Relaxed structures: ZrMoN2

A uniaxial stress strained ZrMoN2 along [1-100]. Positive strain is tensile. Indices refer to the conventional cell of the ordered crystal (R-3m). On the cubic axes of the simpler crystal in which Zr and Mo aren't told apart, [1-100] is of the type <211>. The atoms and the rest of the lattice relaxed, so that the only stress is the imposed one.

ZrMoN2 (R-3m), +1.5% uniaxial strain along [1-100], relaxed in PBE (VASP):
{"group": "C2/m", "cell": {"a": 5.622, "b": 3.179, "c": 5.315, "beta": 110.21}, "sites": [["Mo", "2a", 0, 0, 0], ["N", "4i", 0.2494, 0.5, 0.2476], ["Zr", "2d", 0, 0.5, 0.5]]}

ZrMoN2 (R-3m), +3% uniaxial strain along [1-100], relaxed in PBE (VASP):
{"group": "C2/m", "cell": {"a": 5.705, "b": 3.16, "c": 5.286, "beta": 110.23}, "sites": [["Mo", "2a", 0, 0, 0], ["N", "4i", 0.2495, 0.5, 0.2471], ["Zr", "2d", 0, 0.5, 0.5]]}

ZrMoN2 (R-3m), +4.5% uniaxial strain along [1-100], relaxed in PBE (VASP):
{"group": "C2/m", "cell": {"a": 5.789, "b": 3.14, "c": 5.253, "beta": 110.28}, "sites": [["Mo", "2a", 0, 0, 0], ["N", "4i", 0.2495, 0.5, 0.2461], ["Zr", "2d", 0, 0.5, 0.5]]}

ZrMoN2 (R-3m), +4.5% uniaxial strain along [1-100], other dimensions held, relaxed in PBE (VASP):
{"group": "C2/m", "cell": {"a": 5.788, "b": 3.198, "c": 5.371, "beta": 111.05}, "sites": [["Mo", "2a", 0, 0, 0], ["N", "4i", 0.2496, 0.5, 0.2481], ["Zr", "2d", 0, 0.5, 0.5]]}
